Relaxed structures: InGa4P2As3

In InGa4P2As3, one In atom in 4 was replaced by Ge or Pb. All runs used one cell of 40 atoms, in which the atoms and the lattice relaxed.

InGa4P2As3 (R3m), relaxed in PBE (VASP):
{"group": "R3m", "cell": {"a": 4.056, "c": 49.87}, "sites": [["As", "3a", 0, 0, 0.3468], ["As", "3a", 0, 0, 0.7552], ["As", "3a", 0, 0, 0.9469], ["Ga", "3a", 0, 0, 0.2008], ["Ga", "3a", 0, 0, 0.5968], ["Ga", "3a", 0, 0, 0.8048], ["Ga", "3a", 0, 0, 0.9967], ["In", "3a", 0, 0, 0.4002], ["P", "3a", 0, 0, 0.1528], ["P", "3a", 0, 0, 0.549]]}

Ge substituting for In in InGa4P2As3 (R3m), 1 in 4, relaxed in PBE (VASP):
{"group": "R3m", "cell": {"a": 8.108, "c": 49.743}, "sites": [["As", "3a", 0, 0, 0.2558], ["As", "3a", 0, 0, 0.4464], ["As", "3a", 0, 0, 0.8494], ["As", "9b", 0.0022, 0.5011, 0.4472], ["As", "9b", 0.167, 0.334, 0.1798], ["As", "9b", 0.1714, 0.3427, 0.5877], ["Ga", "3a", 0, 0, 0.0975], ["Ga", "3a", 0, 0, 0.3057], ["Ga", "3a", 0, 0, 0.4962], ["Ga", "3a", 0, 0, 0.7002], ["Ga", "9b", 0.0008, 0.5004, 0.7011], ["Ga", "9b", 0.0016, 0.5008, 0.4972], ["Ga", "9b", 0.1671, 0.3342, 0.4299], ["Ga", "9b", 0.1682, 0.3365, 0.6384], ["Ge", "3a", 0, 0, 0.9016], ["In", "9b", 0.0042, 0.5021, 0.8996], ["P", "3a", 0, 0, 0.0494], ["P", "3a", 0, 0, 0.6515], ["P", "9b", 0.0006, 0.5003, 0.6529], ["P", "9b", 0.167, 0.3341, 0.3819]]}

Pb substituting for In in InGa4P2As3 (R3m), 1 in 4, relaxed in PBE (VASP):
{"group": "R3m", "cell": {"a": 8.143, "c": 50.121}, "sites": [["As", "3a", 0, 0, 0.2556], ["As", "3a", 0, 0, 0.4468], ["As", "3a", 0, 0, 0.8444], ["As", "9b", 0.0137, 0.5068, 0.2563], ["As", "9b", 0.1667, 0.3334, 0.1798], ["As", "9b", 0.1672, 0.3343, 0.7796], ["Ga", "3a", 0, 0, 0.096], ["Ga", "3a", 0, 0, 0.3055], ["Ga", "3a", 0, 0, 0.4964], ["Ga", "3a", 0, 0, 0.7016], ["Ga", "9b", 0.0006, 0.5003, 0.0966], ["Ga", "9b", 0.0008, 0.5004, 0.3062], ["Ga", "9b", 0.1669, 0.3338, 0.0343], ["Ga", "9b", 0.1681, 0.3363, 0.8292], ["In", "9b", 0.0042, 0.5021, 0.8996], ["P", "3a", 0, 0, 0.0485], ["P", "3a", 0, 0, 0.6538], ["P", "9b", 0.0006, 0.5003, 0.049], ["P", "9b", 0.1669, 0.3338, 0.9864], ["Pb", "3a", 0, 0, 0.9006]]}
